Relaxed structures: MgCdAsCl

In MgCdAsCl, every Mg atom was replaced by Ca or Zn. Each began in the structure of MgCdAsCl, and the atoms and the lattice relaxed within its symmetry.

CaCdAsCl (P-6m2), relaxed in PBEsol (VASP):
{"group": "P-6m2", "cell": {"a": 4.641, "c": 5.988}, "sites": [["As", "1e", "2/3", "1/3", 0], ["Ca", "1f", "2/3", "1/3", 0.5], ["Cd", "1a", 0, 0, 0], ["Cl", "1b", 0, 0, 0.5]]}
